Relaxed structures: Sr3Ga4

In Sr3Ga4, every Ga atom was replaced by Zn or In. Each began in the structure of Sr3Ga4, and the atoms and the lattice relaxed within its symmetry.

Sr3Ga4 (Immm), relaxed in vdW-DF3-opt2 (Quantum ESPRESSO):
{"group": "Immm", "cell": {"a": 4.32, "b": 4.71, "c": 19.391}, "sites": [["Ga", "4i", 0, 0, 0.4359], ["Ga", "4j", 0, 0.5, 0.1352], ["Sr", "2a", 0, 0, 0], ["Sr", "4j", 0, 0.5, 0.3164]]}

Sr3Ga4 (Immm), relaxed in r2SCAN+SOC (our DFT code):
{"group": "Immm", "cell": {"a": 4.332, "b": 4.788, "c": 19.457}, "sites": [["Ga", "4i", 0, 0, 0.4358], ["Ga", "4j", 0, 0.5, 0.133], ["Sr", "2a", 0, 0, 0], ["Sr", "4j", 0, 0.5, 0.3173]]}

Sr3Ga4 (Immm), relaxed in HSE06 (our DFT code):
{"group": "Immm", "cell": {"a": 4.406, "b": 4.764, "c": 19.582}, "sites": [["Ga", "4i", 0, 0, 0.4351], ["Ga", "4j", 0, 0.5, 0.1314], ["Sr", "2a", 0, 0, 0], ["Sr", "4j", 0, 0.5, 0.317]]}

Sr3Ga4 (Immm), relaxed in WC (SIESTA):
{"group": "Immm", "cell": {"a": 4.339, "b": 4.658, "c": 19.386}, "sites": [["Ga", "4i", 0, 0, 0.4355], ["Ga", "4j", 0, 0.5, 0.1348], ["Sr", "2a", 0, 0, 0], ["Sr", "4j", 0, 0.5, 0.3162]]}

Sr3Zn4 (Immm), relaxed in PBEsol (our DFT code):
{"group": "Immm", "cell": {"a": 4.295, "b": 4.526, "c": 19.805}, "sites": [["Sr", "2a", 0, 0, 0], ["Sr", "4j", 0, 0.5, 0.1841], ["Zn", "4i", 0, 0, 0.4359], ["Zn", "4j", 0, 0.5, 0.3697]]}

Sr3Zn4 (Immm), relaxed in HSE06 (our DFT code):
{"group": "Immm", "cell": {"a": 4.519, "b": 4.582, "c": 20.356}, "sites": [["Sr", "2a", 0, 0, 0], ["Sr", "4j", 0, 0.5, 0.1839], ["Zn", "4i", 0, 0, 0.4357], ["Zn", "4j", 0, 0.5, 0.3686]]}

Sr3In4 (Immm), unstable to distortion according to a learned potential, relaxed in PBEsol (our DFT code) (doubtful: it relaxed to a cell whose proportions differ from the given one's by over 8%):
{"group": "Immm", "cell": {"a": 4.068, "b": 4.986, "c": 21.738}, "sites": [["In", "4i", 0, 0, 0.4333], ["In", "4j", 0, 0.5, 0.3583], ["Sr", "2a", 0, 0, 0], ["Sr", "4j", 0, 0.5, 0.192]]}

Sr3In4 (Immm), unstable to distortion according to a learned potential, relaxed in vdW-DF3-opt2 (Quantum ESPRESSO) (doubtful: it relaxed to a cell whose proportions differ from the given one's by over 8%):
{"group": "Immm", "cell": {"a": 4.105, "b": 5.01, "c": 21.766}, "sites": [["In", "4i", 0, 0, 0.4331], ["In", "4j", 0, 0.5, 0.3568], ["Sr", "2a", 0, 0, 0], ["Sr", "4j", 0, 0.5, 0.1918]]}

Sr3In4 (Immm), unstable to distortion according to a learned potential, relaxed in r2SCAN+SOC (our DFT code):
{"group": "Immm", "cell": {"a": 4.438, "b": 4.915, "c": 21.543}, "sites": [["In", "4i", 0, 0, 0.4339], ["In", "4j", 0, 0.5, 0.3581], ["Sr", "2a", 0, 0, 0], ["Sr", "4j", 0, 0.5, 0.1889]]}

Sr3In4 (Immm), unstable to distortion according to a learned potential, relaxed in HSE06 (our DFT code):
{"group": "Immm", "cell": {"a": 4.461, "b": 4.926, "c": 21.625}, "sites": [["In", "4i", 0, 0, 0.4341], ["In", "4j", 0, 0.5, 0.3589], ["Sr", "2a", 0, 0, 0], ["Sr", "4j", 0, 0.5, 0.1895]]}

Sr3In4 (Immm), unstable to distortion according to a learned potential, relaxed in WC (SIESTA) (doubtful: it relaxed to a cell whose proportions differ from the given one's by over 8%):
{"group": "Immm", "cell": {"a": 4.108, "b": 4.984, "c": 21.687}, "sites": [["In", "4i", 0, 0, 0.4331], ["In", "4j", 0, 0.5, 0.3572], ["Sr", "2a", 0, 0, 0], ["Sr", "4j", 0, 0.5, 0.1919]]}
